Relaxed structures: Cs3H2F

In Cs3H2F, a fraction x of the Cs atoms was replaced by Na. Every composition used one cell of 12 atoms with 6 of these sites, and the atoms and the lattice relaxed.

Cs3H2F (Fmmm), relaxed in r2SCAN (our DFT code):
{"group": "Fmmm", "cell": {"a": 6.215, "b": 6.215, "c": 18.652}, "sites": [["Cs", "4a", 0, 0, 0], ["Cs", "8i", 0, 0, 0.3378], ["F", "4b", 0, 0, 0.5], ["H", "8i", 0, 0, 0.1662]]}

Cs3H2F (started in Fmmm), relaxed in vdW-DF2 (VASP):
{"group": "I4/mmm", "cell": {"a": 4.463, "c": 18.95}, "sites": [["Cs", "2a", 0, 0, 0], ["Cs", "4e", 0, 0, 0.3369], ["F", "2b", 0, 0, 0.5], ["H", "4e", 0, 0, 0.1663]]}

Cs3H2F (Fmmm), relaxed in r2SCAN+D3(BJ)-ATM (our DFT code):
{"group": "Fmmm", "cell": {"a": 6.174, "b": 6.175, "c": 18.535}, "sites": [["Cs", "4a", 0, 0, 0], ["Cs", "8i", 0, 0, 0.3375], ["F", "4b", 0, 0, 0.5], ["H", "8i", 0, 0, 0.1664]]}

Cs3H2F (Fmmm), relaxed in LDA (SIESTA):
{"group": "Fmmm", "cell": {"a": 5.966, "b": 5.968, "c": 17.926}, "sites": [["Cs", "4a", 0, 0, 0], ["Cs", "8i", 0, 0, 0.3379], ["F", "4b", 0, 0, 0.5], ["H", "8i", 0, 0, 0.1666]]}

Cs5NaH4F2 (Cmmm), unstable to distortion according to a learned potential, relaxed in PBEsol (our DFT code):
{"group": "Cmmm", "cell": {"a": 6.018, "b": 18.035, "c": 6.015}, "sites": [["Cs", "2c", 0, 0.5, 0.5], ["Cs", "4i", 0, 0.3459, 0], ["Cs", "4j", 0, 0.156, 0.5], ["F", "2b", 0, 0.5, 0], ["F", "2d", 0, 0, 0.5], ["H", "4i", 0, 0.1238, 0], ["H", "4j", 0, 0.3292, 0.5], ["Na", "2a", 0, 0, 0]]}

Cs5NaH4F2 (Cmmm), unstable to distortion according to a learned potential, relaxed in LDA (SIESTA):
{"group": "Cmmm", "cell": {"a": 5.864, "b": 17.543, "c": 5.869}, "sites": [["Cs", "2c", 0, 0.5, 0.5], ["Cs", "4i", 0, 0.3433, 0], ["Cs", "4j", 0, 0.1567, 0.5], ["F", "2b", 0, 0.5, 0], ["F", "2d", 0, 0, 0.5], ["H", "4i", 0, 0.1252, 0], ["H", "4j", 0, 0.3284, 0.5], ["Na", "2a", 0, 0, 0]]}

Cs3Na3H4F2 (Amm2), unstable to distortion according to a learned potential, relaxed in PBEsol (our DFT code):
{"group": "Amm2", "cell": {"a": 5.752, "b": 5.725, "c": 16.242}, "sites": [["Cs", "2a", 0, 0, 0.3429], ["Cs", "2a", 0, 0, 0.9962], ["Cs", "2b", 0.5, 0, 0.1684], ["F", "2a", 0, 0, 0.5227], ["F", "2b", 0.5, 0, 0.9791], ["H", "2a", 0, 0, 0.168], ["H", "2a", 0, 0, 0.8009], ["H", "2b", 0.5, 0, 0.366], ["H", "2b", 0.5, 0, 0.6464], ["Na", "2a", 0, 0, 0.6598], ["Na", "2b", 0.5, 0, 0.5059], ["Na", "2b", 0.5, 0, 0.8436]]}

Cs3Na3H4F2 (Amm2), unstable to distortion according to a learned potential, relaxed in vdW-DF2 (VASP):
{"group": "Amm2", "cell": {"a": 5.926, "b": 5.864, "c": 16.671}, "sites": [["Cs", "2a", 0, 0, 0.3431], ["Cs", "2a", 0, 0, 0.9974], ["Cs", "2b", 0.5, 0, 0.1676], ["F", "2a", 0, 0, 0.5254], ["F", "2b", 0.5, 0, 0.9782], ["H", "2a", 0, 0, 0.1686], ["H", "2a", 0, 0, 0.798], ["H", "2b", 0.5, 0, 0.3692], ["H", "2b", 0.5, 0, 0.6402], ["Na", "2a", 0, 0, 0.6602], ["Na", "2b", 0.5, 0, 0.5059], ["Na", "2b", 0.5, 0, 0.8463]]}

Cs3Na3H4F2 (Amm2), unstable to distortion according to a learned potential, relaxed in r2SCAN+D3(BJ)-ATM (our DFT code):
{"group": "Amm2", "cell": {"a": 5.772, "b": 5.745, "c": 16.351}, "sites": [["Cs", "2a", 0, 0, 0.343], ["Cs", "2a", 0, 0, 0.9961], ["Cs", "2b", 0.5, 0, 0.1692], ["F", "2a", 0, 0, 0.524], ["F", "2b", 0.5, 0, 0.9781], ["H", "2a", 0, 0, 0.1679], ["H", "2a", 0, 0, 0.7992], ["H", "2b", 0.5, 0, 0.3679], ["H", "2b", 0.5, 0, 0.6447], ["Na", "2a", 0, 0, 0.659], ["Na", "2b", 0.5, 0, 0.5062], ["Na", "2b", 0.5, 0, 0.8446]]}

Cs3Na3H4F2 (Amm2), unstable to distortion according to a learned potential, relaxed in LDA (SIESTA):
{"group": "Amm2", "cell": {"a": 5.633, "b": 5.571, "c": 15.994}, "sites": [["Cs", "2a", 0, 0, 0.0046], ["Cs", "2a", 0, 0, 0.657], ["Cs", "2b", 0.5, 0, 0.8304], ["F", "2a", 0, 0, 0.4786], ["F", "2b", 0.5, 0, 0.0181], ["H", "2a", 0, 0, 0.201], ["H", "2a", 0, 0, 0.8326], ["H", "2b", 0.5, 0, 0.355], ["H", "2b", 0.5, 0, 0.6329], ["Na", "2a", 0, 0, 0.3415], ["Na", "2b", 0.5, 0, 0.1547], ["Na", "2b", 0.5, 0, 0.4936]]}

CsNa5H4F2 (Cmmm), unstable to distortion according to a learned potential, relaxed in PBEsol (our DFT code):
{"group": "Cmmm", "cell": {"a": 5.32, "b": 14.706, "c": 5.263}, "sites": [["Cs", "2c", 0, 0.5, 0.5], ["F", "2b", 0, 0.5, 0], ["F", "2d", 0, 0, 0.5], ["H", "4i", 0, 0.1593, 0], ["H", "4j", 0, 0.3112, 0.5], ["Na", "2a", 0, 0, 0], ["Na", "4i", 0, 0.3286, 0], ["Na", "4j", 0, 0.1645, 0.5]]}

CsNa5H4F2 (Cmmm), unstable to distortion according to a learned potential, relaxed in LDA (SIESTA):
{"group": "Cmmm", "cell": {"a": 5.218, "b": 14.422, "c": 5.165}, "sites": [["Cs", "2c", 0, 0.5, 0.5], ["F", "2b", 0, 0.5, 0], ["F", "2d", 0, 0, 0.5], ["H", "4i", 0, 0.1587, 0], ["H", "4j", 0, 0.3107, 0.5], ["Na", "2a", 0, 0, 0], ["Na", "4i", 0, 0.3293, 0], ["Na", "4j", 0, 0.1636, 0.5]]}

Na3H2F (I4/mmm), relaxed in r2SCAN (our DFT code):
{"group": "I4/mmm", "cell": {"a": 3.33, "c": 14.143}, "sites": [["F", "2b", 0, 0, 0.5], ["H", "4e", 0, 0, 0.1656], ["Na", "2a", 0, 0, 0], ["Na", "4e", 0, 0, 0.3358]]}

Na3H2F (I4/mmm), relaxed in PBEsol (our DFT code):
{"group": "I4/mmm", "cell": {"a": 3.343, "c": 14.166}, "sites": [["F", "2b", 0, 0, 0.5], ["H", "4e", 0, 0, 0.1661], ["Na", "2a", 0, 0, 0], ["Na", "4e", 0, 0, 0.3353]]}

Na3H2F (I4/mmm), relaxed in vdW-DF2 (VASP):
{"group": "I4/mmm", "cell": {"a": 3.357, "c": 14.243}, "sites": [["F", "2b", 0, 0, 0.5], ["H", "4e", 0, 0, 0.1658], ["Na", "2a", 0, 0, 0], ["Na", "4e", 0, 0, 0.3348]]}

Na3H2F (I4/mmm), relaxed in r2SCAN+D3(BJ)-ATM (our DFT code):
{"group": "I4/mmm", "cell": {"a": 3.306, "c": 14.034}, "sites": [["F", "2b", 0, 0, 0.5], ["H", "4e", 0, 0, 0.1658], ["Na", "2a", 0, 0, 0], ["Na", "4e", 0, 0, 0.3355]]}

Na3H2F (started in I4/mmm), relaxed in LDA (SIESTA):
{"group": "Fmmm", "cell": {"a": 4.622, "b": 4.623, "c": 13.869}, "sites": [["F", "4b", 0, 0, 0.5], ["H", "8i", 0, 0, 0.166], ["Na", "4a", 0, 0, 0], ["Na", "8i", 0, 0, 0.3354]]}
